Relaxed structures: TaReSi4

Films of TaReSi4 were cut with (100) or (110) faces. Each has the bulk's composition, and bare surfaces. Indices refer to the conventional cell of the ordered crystal (C2/m). On the tetragonal axes of the simpler crystal in which Ta and Re aren't told apart, (100) is of the type {001} and (110) is of the type {101}. The in-plane lattice was held at the bulk's, and all atoms relaxed.

The (110) surface of TaReSi4 (C2/m), 9.0 Å film, relaxed in PBE (GPAW):
18
Lattice="4.5791 -0.0006 0 -2.2608 6.0972 0 0 0 20.9753" pbc="T T F"
Si 1.042 1.42 6.603
Si 2.256 4.363 6.621
Ta 3.369 0.466 7.519
Re -0.016 3.497 7.658
Si -1.15 5.639 8.441
Si 2.306 2.645 8.473
Si 0.019 1.775 9.483
Si 1.16 4.767 9.483
Ta 2.299 0.867 10.488
Re -1.121 3.915 10.488
Si 1.177 3.063 11.492
Si 2.317 6.055 11.492
Si 3.487 2.191 12.535
Si 0.03 5.185 12.503
Re 2.353 4.334 13.317
Ta 1.228 1.267 13.456
Si 3.555 0.313 14.372
Si 0.081 3.467 14.355
